Relaxed structures: Ta3CN2

The C and N atoms of Ta3CN2 were arranged in different patterns on the sites that they share. All patterns used one cell of 12 atoms with 6 of these sites, and the atoms and the lattice relaxed.

Ta3CN2 (Cm), relaxed in PBEsol (VASP):
{"group": "Cm", "cell": {"a": 10.428, "b": 5.822, "c": 5.215, "beta": 119.47}, "sites": [["C", "2a", 0.3001, 0.5, 0.9963], ["C", "2a", 0.499, 0.5, 0.6089], ["N", "2a", 0.1925, 0.5, 0.3853], ["N", "2a", 0.1991, 0, 0.3944], ["N", "2a", 0.3066, 0, 0.9967], ["N", "2a", 0.4995, 0, 0.6016], ["Ta", "2a", 0.0019, 0.5, 0.9949], ["Ta", "2a", 0.0021, 0, 0.0096], ["Ta", "4b", 0.1663, 0.2497, 0.6648], ["Ta", "4b", 0.3333, 0.2529, 0.3305]]}

Ta3CN2 (Ima2), relaxed in PBEsol (VASP):
{"group": "Ima2", "cell": {"a": 5.826, "b": 9.003, "c": 5.255}, "sites": [["C", "4b", 0.25, 0.1954, 0.0536], ["N", "4b", 0.25, 0.0002, 0.6434], ["N", "4b", 0.25, 0.6962, 0.5555], ["Ta", "4b", 0.25, 0.5012, 0.756], ["Ta", "8c", 0.0026, 0.1672, 0.7511]]}
